Relaxed structures: HfPtSi

One point defect at a time was put into HfPtSi: Pt-on-Si antisite; Hf vacancy; Si-on-Pt antisite. The perfect cell has 24 atoms. Its lattice was held, and the atoms relaxed.

A neutral Hf vacancy in HfPtSi (Pnma), 24-atom cell, relaxed in PBE (VASP):
23
Lattice="-6.594 3.9026 0 6.594 3.9026 0 0 -3.9026 -7.569" pbc="T T T"
Pt -2.288 0.935 -7.081
Pt 4.306 1.016 -7.081
Si 1.825 0.935 -6.582
Si -4.769 1.016 -6.582
Hf -0.137 -0.976 -6.194
Hf -0.161 2.927 -6.24
Hf 3.137 2.927 -5.109
Si 4.985 0.944 -4.73
Si -1.609 1.007 -4.73
Pt 0.965 1.015 -4.268
Pt 0.965 4.838 -4.268
Pt -0.957 -0.976 -3.268
Pt -1.083 2.927 -3.32
Si -5.031 2.927 -2.978
Si 1.557 2.927 -2.848
Hf -3.136 0.985 -2.468
Hf 3.458 0.967 -2.468
Hf 0.184 0.95 -1.321
Hf 0.184 4.904 -1.321
Si -1.726 2.927 -0.928
Si 4.813 2.927 -0.921
Pt -4.303 2.927 -0.495
Pt 2.286 2.927 -0.502

A neutral Si-on-Pt antisite in HfPtSi (Pnma), 24-atom cell, relaxed in PBE (VASP):
24
Lattice="-6.594 3.9026 0 6.594 3.9026 0 0 -3.9026 -7.569" pbc="T T T"
Pt 4.283 0.976 -7.085
Si -2.029 0.976 -6.866
Si -4.824 0.976 -6.719
Si 1.8 0.976 -6.646
Hf -0.162 -0.923 -6.216
Hf -0.162 2.874 -6.216
Hf -3.412 2.831 -5.179
Hf 3.182 3.023 -5.179
Si 5.019 0.976 -4.733
Si -1.424 0.976 -4.568
Pt 0.943 4.878 -4.353
Pt 1.098 0.976 -4.262
Pt -0.987 -1.012 -3.256
Pt -0.987 2.963 -3.256
Si -5.047 2.881 -2.911
Si 1.547 2.973 -2.911
Hf 3.451 0.976 -2.457
Hf -3.166 0.976 -2.449
Hf 0.141 0.976 -1.363
Hf 0.037 4.878 -1.273
Si 4.749 2.903 -0.901
Si -1.845 2.951 -0.901
Pt -4.4 2.915 -0.563
Pt 2.194 2.939 -0.563
